Computed properties of MgZnHg2STe3 (Amm2)

MgZnHg2STe3 was derived from MgZn3STe3 (Amm2; itself made from ZnTe by substitution) by replacing 66.7% of the Zn by Hg in an ordered pattern.

We optimised the atoms and lattice with plane-wave PBEsol in VASP, keeping the symmetry. For comparison we relaxed it with the hybrid HSE06 (VASP) and the machine-learned potential PET-MAD-S 1.6.

Computing times, on virtual CPUs of a shared Intel Xeon server
Method | k-points | One run
PBEsol (VASP) | 6×4×4 | 92 s on 1 CPU
HSE06 (VASP) | 4×2×2 | 1.8 min on 12 CPUs
PET-MAD-S 1.6 | n/a | under 1 s on 1 CPU
One run is the wall time to compute the 8-atom cell from scratch, at fixed geometry with those k-points, plus any analysis of its bands, orbitals and charges, which differs between methods. Semilocal runs correct the energies, forces and stresses of HSE06 (VASP) for a coarse k-mesh, and a single run's time leaves them out.

Spin-orbit coupling is left out of the properties listed below, though the crystal holds Hg and Te. The formation energy's elemental references include the S8 molecule. The HSE06 k-mesh is coarse, which can put its gap about 0.1 eV off.

Property | Method and value
Band gap (eV) | PBEsol gives 0.00, HSE06 gives 0.68
Formation energy (eV/atom) | PBEsol gives −0.347, HSE06 gives −0.504, PET-MAD-S 1.6 gives −0.497
Volume per atom (Å³) | PBEsol gives 30.05, HSE06 gives 30.71, PET-MAD-S 1.6 gives 30.68
Bulk modulus (GPa) | PBEsol gives 44, PET-MAD-S 1.6 gives 41
Harmonic-mean electron mass (m_e) | HSE06 gives 0.087
Harmonic-mean hole mass (m_e) | HSE06 gives 0.18

It has no band gap in PBEsol.

At 0 K, PBEsol finds no imaginary vibration at the zone centre. Its PBEsol energy of mixing from MgZn3STe3 and MgHg3STe3 in the Amm2 structure is +16 meV/atom.

{"space_group": "Amm2 (No. 38)", "abc_angstrom": [4.369, 8.906, 12.354], "angles": [90, 90, 90], "sites": [["Mg", "2a", 0, 0, 0.2548], ["S", "2b", 0.5, 0, 0.6356], ["Zn", "2a", 0, 0, 0.7339], ["Hg", "4e", 0.5, 0.2674, 0.0081], ["Te", "4d", 0, 0.2628, 0.3665], ["Te", "2b", 0.5, 0, 0.1263]]}